Trigonal RbLiAgF6 from first principles

This crystal was derived from NaLiCuF6 (P312) by rearranging the Li and Cu atoms into a pattern of space group P-31c, then replacing Cu by Ag, then replacing Na by Rb.

Method
We optimised the atoms and lattice with plane-wave r2SCAN in VASP, keeping the symmetry. For comparison we relaxed it with the machine-learned potential PET-MAD-S 1.6.

Computing times, on virtual CPUs of a shared AMD EPYC server
Method | k-points | One run
r2SCAN (VASP) | 7×7×3 | 3.1 min on 6 CPUs
mBEEF (VASP) | 7×7×3 | 5.2 min on 4 CPUs
PET-MAD-S 1.6 | n/a | under 1 s on 1 CPU
One run is the wall time to compute the 18-atom cell from scratch, at fixed geometry with those k-points, plus any analysis of its bands, orbitals and charges, which differs between methods.

The density of states is a broadened average over interpolated bands, and can be 20% or more from the value at the Fermi level itself. The k-mesh alone can make changes of about 3% in the density of states, so its trend here is hardly resolved. A review of the runs doubts the density of states, as the average over energy may be far from the value at the Fermi level itself, and can even change the other way.

Structure
The crystal is trigonal (P-31c). Its primitive cell in extended XYZ format, in Å:
18
Lattice="5.2447 0 0 -2.6224 4.5421 0 0 0 12.3807" pbc="T T T"
Li 0 3.028 3.095
Li 2.622 1.514 9.285
Ag 0 3.028 9.285
Ag 2.622 1.514 3.095
F 1.939 0.019 4.21
F -0.683 4.523 10.4
F 4.259 1.67 4.21
F -0.953 1.689 10.4
F 1.669 2.853 4.21
F 1.636 2.872 10.4
F 3.575 2.853 1.981
F -1.636 2.872 8.171
F 3.306 0.019 1.981
F 0.683 4.523 8.171
F 0.986 1.67 1.981
F 0.953 1.689 8.171
Rb 0 0 0
Rb 0 0 6.19

Properties
Property | Method and value
Formation energy (eV/atom) | r2SCAN gives −1.963, PET-MAD-S 1.6 gives −1.968
Volume per atom (Å³) | r2SCAN gives 16.39, PET-MAD-S 1.6 gives 16.63
Density of states within 0.4 eV of E_F (states/eV per atom) | r2SCAN gives 0.61

It has no band gap in r2SCAN, and the states at the Fermi level are mainly F p and Ag d. The hybrid HSE06 in the program VASP has no result, as it failed a test of convergence.

Stability
At 0 K, PET-MAD-S 1.6 finds it unstable, with imaginary vibration at the zone centre (down to 176i cm⁻¹).